Relaxed structures: AgBF4

In AgBF4, one F atom in 24 (site 1 of 2) was replaced by O, Cl or Br. All runs used one cell of 36 atoms, in which the atoms and the lattice relaxed.

AgBF4 (Cmcm), relaxed in PBEsol (VASP):
{"group": "Cmcm", "cell": {"a": 6.996, "b": 6.358, "c": 7.194}, "sites": [["Ag", "4c", 0, 0.1645, 0.75], ["B", "4c", 0, 0.3376, 0.25], ["F", "8f", 0, 0.207, 0.0914], ["F", "8g", 0.1633, 0.4686, 0.25]]}

O substituting for F (site 1 of 2) in AgBF4 (Cmcm), 1 in 24, spin-polarized, relaxed in r2SCAN (VASP):
36
Lattice="-6.9468 0 0 0 0.0231 -7.071 -3.4734 -9.5012 0.031" pbc="T T T"
F -3.473 -4.397 -6.502
F -6.947 -7.788 -6.423
F -6.947 -1.32 -6.433
F -4.614 -6.161 -5.538
F -2.333 -6.161 -5.538
B -3.473 -5.34 -5.46
Ag -3.473 -8.481 -5.374
F -5.804 -2.977 -5.301
F -1.143 -2.977 -5.301
B -6.947 -2.153 -5.3
F -8.086 -9.356 -5.169
F -5.808 -9.356 -5.169
B -6.947 -8.527 -5.239
Ag -6.947 -5.314 -5.209
Ag -3.473 -2.1 -4.925
F -6.947 -7.621 -4.158
F -3.473 -4.635 -4.24
F -6.947 -1.329 -4.163
F -3.473 -7.965 -2.989
F -6.947 -4.886 -2.812
O -3.473 -2.131 -2.768
F -4.608 -0.217 -1.91
F -2.338 -0.217 -1.91
B -3.473 -7.187 -1.824
F -4.608 -6.35 -1.786
F -2.338 -6.35 -1.786
Ag -3.473 -4.018 -1.842
B -3.473 -1.093 -1.799
Ag -6.947 -0.97 -1.773
Ag -6.947 -7.41 -1.743
B -6.947 -4.196 -1.588
F -8.083 -3.373 -1.491
F -5.811 -3.373 -1.491
F -3.473 -8.059 -0.719
F -6.947 -5.147 -0.551
F -3.473 -1.669 -0.496

O substituting for F (site 1 of 2) in AgBF4 (Cmcm), 1 in 24, spin-polarized, relaxed in PBEsol (VASP):
36
Lattice="-6.9913 0 0 0 0.0025 -7.0958 -3.4956 -9.4938 0.0034" pbc="T T T"
F -3.496 -4.475 -6.612
F -6.991 -7.747 -6.481
F -6.991 -1.259 -6.45
F -4.64 -6.147 -5.487
F -2.351 -6.147 -5.487
B -3.496 -5.319 -5.491
Ag -3.496 -8.445 -5.376
B -6.991 -8.481 -5.291
Ag -6.991 -5.265 -5.306
F -5.845 -2.935 -5.333
F -1.147 -2.935 -5.333
B -6.991 -2.111 -5.322
F -8.132 -9.317 -5.215
F -5.851 -9.317 -5.215
Ag -3.496 -2.027 -4.853
F -3.496 -4.502 -4.333
F -6.991 -7.567 -4.212
F -6.991 -1.291 -4.174
F -3.496 -8.073 -2.975
F -6.991 -4.969 -2.886
O -3.496 -2.169 -2.742
Ag -3.496 -4.068 -1.892
F -4.635 -0.26 -1.867
F -2.357 -0.26 -1.867
Ag -6.991 -7.464 -1.795
B -3.496 -7.243 -1.838
F -4.633 -6.401 -1.837
F -2.358 -6.401 -1.837
B -3.496 -1.141 -1.756
Ag -6.991 -1.019 -1.769
B -6.991 -4.25 -1.675
F -8.129 -3.421 -1.589
F -5.854 -3.421 -1.589
F -3.496 -8.076 -0.7
F -6.991 -5.189 -0.617
F -3.496 -1.729 -0.461

Cl substituting for F (site 1 of 2) in AgBF4 (Cmcm), 1 in 24, relaxed in r2SCAN (VASP):
36
Lattice="-6.9833 0 0 0 0.0275 -7.247 -3.4917 -9.6689 0.0365" pbc="T T T"
F -6.983 -7.849 -6.57
F -3.492 -4.58 -6.624
F -6.983 -1.385 -6.549
F -4.636 -6.346 -5.672
F -2.347 -6.346 -5.672
B -3.492 -5.529 -5.571
Ag -3.492 -2.235 -5.579
Ag -3.492 -8.681 -5.475
F -5.848 -3.084 -5.461
F -1.135 -3.084 -5.461
B -6.983 -8.613 -5.394
B -6.983 -2.248 -5.433
F -8.126 -9.434 -5.344
F -5.841 -9.434 -5.344
Ag -6.983 -5.421 -5.284
F -3.492 -4.848 -4.353
F -6.983 -7.727 -4.286
F -6.983 -1.457 -4.269
Cl -3.492 -2.116 -3.065
F -3.492 -8.295 -3.002
F -6.983 -4.856 -2.776
F -8.127 -9.642 -1.852
F -5.84 -9.642 -1.852
B -3.492 -7.495 -1.851
Ag -6.983 -7.32 -1.789
F -9.342 -6.651 -1.832
F -4.625 -6.651 -1.832
Ag -3.492 -4.349 -1.813
Ag -6.983 -1.037 -1.818
B -3.492 -0.753 -1.73
B -6.983 -4.174 -1.54
F -8.121 -3.355 -1.435
F -5.846 -3.355 -1.435
F -3.492 -8.339 -0.726
F -6.983 -5.137 -0.51
F -3.492 -1.412 -0.514

Cl substituting for F (site 1 of 2) in AgBF4 (Cmcm), 1 in 24, relaxed in PBEsol (VASP):
36
Lattice="-7.0659 0 0 0 0.0006 -7.2686 -3.533 -9.6281 0.0009" pbc="T T T"
F -7.066 -7.77 -6.625
F -3.533 -4.469 -6.634
F -7.066 -1.319 -6.571
F -4.68 -6.283 -5.755
F -2.386 -6.283 -5.755
B -3.533 -5.466 -5.617
Ag -3.533 -8.599 -5.526
F -5.927 -3.029 -5.491
F -1.139 -3.029 -5.491
B -7.066 -2.194 -5.457
Ag -3.533 -2.154 -5.465
F -8.213 -9.335 -5.364
F -5.919 -9.335 -5.364
B -7.066 -8.514 -5.433
Ag -7.066 -5.348 -5.404
F -3.533 -4.836 -4.371
F -7.066 -7.6 -4.34
F -7.066 -1.403 -4.288
F -3.533 -8.328 -3.042
Cl -3.533 -2.212 -3.015
F -7.066 -4.928 -2.869
B -3.533 -7.529 -1.884
F -9.461 -6.684 -1.858
F -4.671 -6.684 -1.858
Ag -7.066 -7.361 -1.848
Ag -3.533 -4.4 -1.798
Ag -7.066 -1.096 -1.825
F -4.678 -0.068 -1.828
F -2.388 -0.068 -1.828
B -3.533 -0.851 -1.668
B -7.066 -4.224 -1.643
F -8.204 -3.399 -1.542
F -5.928 -3.399 -1.542
F -3.533 -8.387 -0.763
F -7.066 -5.181 -0.598
F -3.533 -1.531 -0.458

Br substituting for F (site 1 of 2) in AgBF4 (Cmcm), 1 in 24, relaxed in r2SCAN (VASP):
36
Lattice="-6.9926 0 0 0 0.0475 -7.2675 -3.4963 -9.7565 0.0628" pbc="T T T"
F -6.993 -7.922 -6.594
F -3.496 -4.62 -6.586
F -6.993 -1.384 -6.565
F -4.644 -6.429 -5.726
F -2.349 -6.429 -5.726
Ag -3.496 -2.241 -5.693
B -3.496 -5.623 -5.577
Ag -3.496 -8.764 -5.478
F -5.86 -3.099 -5.496
F -1.133 -3.099 -5.496
B -6.993 -2.262 -5.458
B -6.993 -8.649 -5.397
F -8.136 -9.468 -5.318
F -5.85 -9.468 -5.318
Ag -6.993 -5.444 -5.273
F -6.993 -7.73 -4.311
F -3.496 -5.014 -4.326
F -6.993 -1.481 -4.286
Br -3.496 -2.218 -3.102
F -3.496 -8.36 -2.999
F -6.993 -4.839 -2.725
F -8.139 -9.642 -1.893
F -5.846 -9.642 -1.893
B -3.496 -7.6 -1.825
Ag -6.993 -7.322 -1.803
F -9.358 -6.75 -1.778
F -4.627 -6.75 -1.778
Ag -6.993 -1.071 -1.838
Ag -3.496 -4.461 -1.75
B -3.496 -0.632 -1.735
B -6.993 -4.196 -1.466
F -8.129 -3.384 -1.333
F -5.856 -3.384 -1.333
F -3.496 -8.476 -0.726
F -6.993 -5.195 -0.468
F -3.496 -1.227 -0.492

Br substituting for F (site 1 of 2) in AgBF4 (Cmcm), 1 in 24, relaxed in PBEsol (VASP):
36
Lattice="-7.0878 0 0 0 0.0185 -7.3268 -3.5439 -9.6754 0.025" pbc="T T T"
F -7.088 -7.8 -6.671
F -3.544 -4.492 -6.647
F -7.088 -1.318 -6.614
F -4.693 -6.339 -5.845
F -2.395 -6.339 -5.845
B -3.544 -5.532 -5.666
Ag -3.544 -8.648 -5.562
F -5.95 -3.043 -5.552
F -1.138 -3.043 -5.552
Ag -3.544 -2.154 -5.591
B -7.088 -8.515 -5.463
B -7.088 -2.205 -5.508
F -8.236 -9.333 -5.372
F -5.94 -9.333 -5.372
Ag -7.088 -5.355 -5.428
F -7.088 -7.575 -4.386
F -3.544 -4.964 -4.396
F -7.088 -1.426 -4.33
F -3.544 -8.382 -3.05
Br -3.544 -2.29 -3.072
F -7.088 -4.89 -2.824
B -3.544 -7.602 -1.882
Ag -7.088 -7.332 -1.87
Ag -7.088 -1.118 -1.855
F -8.234 -9.657 -1.838
F -5.941 -9.657 -1.838
F -9.496 -6.752 -1.844
F -4.68 -6.752 -1.844
Ag -3.544 -4.489 -1.75
B -3.544 -0.74 -1.663
B -7.088 -4.221 -1.577
F -8.225 -3.401 -1.45
F -5.951 -3.401 -1.45
F -3.544 -8.473 -0.772
F -7.088 -5.211 -0.561
F -3.544 -1.392 -0.443
